Relaxed structures: SnBi2Sb2Te7

Biaxial strain was applied to SnBi2Sb2Te7 in the (0001) plane. Positive strain is tensile. The atoms and the rest of the lattice relaxed, so that the only stress is the imposed one.

SnBi2Sb2Te7 (P3m1), +0.8% biaxial strain in the (0001) plane, relaxed in rev-vdW-DF2 (VASP):
{"group": "P3m1", "cell": {"a": 4.429, "c": 23.753}, "sites": [["Bi", "1b", "1/3", "2/3", 0.3367], ["Bi", "1c", "2/3", "1/3", 0.9164], ["Sb", "1b", "1/3", "2/3", 0.0835], ["Sb", "1c", "2/3", "1/3", 0.663], ["Sn", "1a", 0, 0, 0.5023], ["Te", "1a", 0, 0, 0.0019], ["Te", "1a", 0, 0, 0.2637], ["Te", "1a", 0, 0, 0.7326], ["Te", "1b", "1/3", "2/3", 0.5807], ["Te", "1b", "1/3", "2/3", 0.8428], ["Te", "1c", "2/3", "1/3", 0.1534], ["Te", "1c", "2/3", "1/3", 0.423]]}

SnBi2Sb2Te7 (P3m1), +1.6% biaxial strain in the (0001) plane, relaxed in rev-vdW-DF2 (VASP):
{"group": "P3m1", "cell": {"a": 4.465, "c": 23.539}, "sites": [["Bi", "1b", "1/3", "2/3", 0.3365], ["Bi", "1c", "2/3", "1/3", 0.9163], ["Sb", "1b", "1/3", "2/3", 0.0836], ["Sb", "1c", "2/3", "1/3", 0.6633], ["Sn", "1a", 0, 0, 0.5023], ["Te", "1a", 0, 0, 0.0019], ["Te", "1a", 0, 0, 0.2635], ["Te", "1a", 0, 0, 0.7328], ["Te", "1b", "1/3", "2/3", 0.5807], ["Te", "1b", "1/3", "2/3", 0.8428], ["Te", "1c", "2/3", "1/3", 0.1535], ["Te", "1c", "2/3", "1/3", 0.4228]]}

SnBi2Sb2Te7 (P3m1), +2.4% biaxial strain in the (0001) plane, relaxed in rev-vdW-DF2 (VASP):
{"group": "P3m1", "cell": {"a": 4.5, "c": 23.327}, "sites": [["Bi", "1b", "1/3", "2/3", 0.3362], ["Bi", "1c", "2/3", "1/3", 0.9162], ["Sb", "1b", "1/3", "2/3", 0.0837], ["Sb", "1c", "2/3", "1/3", 0.6636], ["Sn", "1a", 0, 0, 0.5023], ["Te", "1a", 0, 0, 0.0018], ["Te", "1a", 0, 0, 0.2633], ["Te", "1a", 0, 0, 0.733], ["Te", "1b", "1/3", "2/3", 0.5809], ["Te", "1b", "1/3", "2/3", 0.8428], ["Te", "1c", "2/3", "1/3", 0.1535], ["Te", "1c", "2/3", "1/3", 0.4227]]}

SnBi2Sb2Te7 (P3m1), +2.4% biaxial strain in the (0001) plane, other dimensions held, relaxed in rev-vdW-DF2 (VASP):
{"group": "P3m1", "cell": {"a": 4.5, "c": 23.966}, "sites": [["Bi", "1b", "1/3", "2/3", 0.3383], ["Bi", "1c", "2/3", "1/3", 0.9171], ["Sb", "1b", "1/3", "2/3", 0.0825], ["Sb", "1c", "2/3", "1/3", 0.6616], ["Sn", "1a", 0, 0, 0.5023], ["Te", "1a", 0, 0, 0.0017], ["Te", "1a", 0, 0, 0.2669], ["Te", "1a", 0, 0, 0.7297], ["Te", "1b", "1/3", "2/3", 0.58], ["Te", "1b", "1/3", "2/3", 0.8452], ["Te", "1c", "2/3", "1/3", 0.151], ["Te", "1c", "2/3", "1/3", 0.4237]]}
